Relaxed structures: Sn2GeSiO8

In Sn2GeSiO8, a fraction x of the Sn atoms was replaced by Pb. Every composition used one cell of 12 atoms with 2 of these sites, and the atoms and the lattice relaxed.

Pb2GeSiO8 (Pmmm), unstable to distortion according to a learned potential, relaxed in PBEsol (GPAW):
{"group": "Pmmm", "cell": {"a": 3.087, "b": 6.598, "c": 6.768}, "sites": [["Ge", "1d", 0.5, 0, 0.5], ["O", "2m", 0, 0.2718, 0], ["O", "2n", 0, 0.1757, 0.5], ["O", "2s", 0.5, 0, 0.1803], ["O", "2t", 0.5, 0.5, 0.3009], ["Pb", "1f", 0.5, 0.5, 0], ["Pb", "1g", 0, 0.5, 0.5], ["Si", "1a", 0, 0, 0]]}
